Tetragonal Fe6CoGe from first principles

The starting structure is a calculated one from the Open Quantum Materials Database.

Structure relaxed by PBEsol in the program GPAW. Also run on that structure: r2SCAN (VASP) and v2-sregTM (VASP). Relaxed separately: the machine-learned potential PET-OMat-S.

Computing times, on virtual CPUs of a shared Intel Xeon server
Method | k-points | One run
PBEsol (GPAW) | 9×9×6 | 2.2 min on 8 CPUs
r2SCAN (VASP) | 9×9×6 | not given
v2-sregTM (VASP) | 9×9×6 | not given
PET-OMat-S | n/a | under 1 s on 1 CPU
PBEsol+DMFT (w2dynamics) | 12×12×8 | not given
One run is the wall time to compute the 8-atom cell from scratch, at fixed geometry with those k-points, plus any analysis of its bands, orbitals and charges, which differs between methods. DMFT's k-points and times are for primitive cells, which can have fewer atoms, and one run covers its bands and all the iterations of its loop.

v2-sregTM is a simplified and regularised form of Tao and Mo's meta-GGA. The density of states is a broadened average over interpolated bands, and can be 20% or more from the value at the Fermi level itself. The spins were started parallel, and another order may lie lower.

Property | Method and value
Formation energy (eV/atom) | PBEsol gives −0.069, PET-OMat-S gives −0.051
Spin moment per atom (μB) | PBEsol gives 1.87, r2SCAN gives 2.13, v2-sregTM gives 1.96
Volume per atom (Å³) | PBEsol gives 11.29, PET-OMat-S gives 11.68
Bulk modulus (GPa) | PET-OMat-S gives 143
Density of states at E_F (states/eV per atom) | PBEsol gives 0.81, r2SCAN gives 0.60, v2-sregTM gives 0.73

It has no band gap in PBEsol, and the states at the Fermi level are mainly Fe d. Dynamical mean-field theory (PBEsol+DMFT in w2dynamics; U = 7.3 eV and J = 0.88 eV on Co d; U = 6.6 eV and J = 0.82 eV on Fe d) describes the paramagnet at 600 K. Such results depend on U and J. The paramagnet is a bad metal, in which d electrons of Fe scatter too strongly to form quasiparticles, so it has no mass enhancement. It has unscreened d moments of up to 2.2 μB.

At 0 K, PET-OMat-S finds no imaginary vibration in a supercell of 64 atoms.

The crystal is tetragonal, P4/mmm (No. 123), with a = 3.975 Å, c = 5.717 Å. Its sites are Fe 1a (0, 0, 0), 1d (1/2, 1/2, 1/2), 4i (0, 1/2, 0.257); Co 1b (0, 0, 1/2); Ge 1c (1/2, 1/2, 0).